Relaxed structures: CsNaPb2I6

In CsNaPb2I6, every I atom was replaced by Cl or Br. Each began in the structure of CsNaPb2I6, and the atoms and the lattice relaxed within its symmetry.

CsNaPb2Br6 (P4/mmm), held on the lattice of CsNaPb2I6, relaxed in PBEsol (VASP):
{"group": "P4/mmm", "cell": {"a": 6.24, "c": 12.486}, "sites": [["Br", "1a", 0, 0, 0], ["Br", "1b", 0, 0, 0.5], ["Br", "4i", 0, 0.5, 0.2417], ["Cs", "1d", 0.5, 0.5, 0.5], ["Na", "1c", 0.5, 0.5, 0], ["Pb", "2g", 0, 0, 0.2462]]}
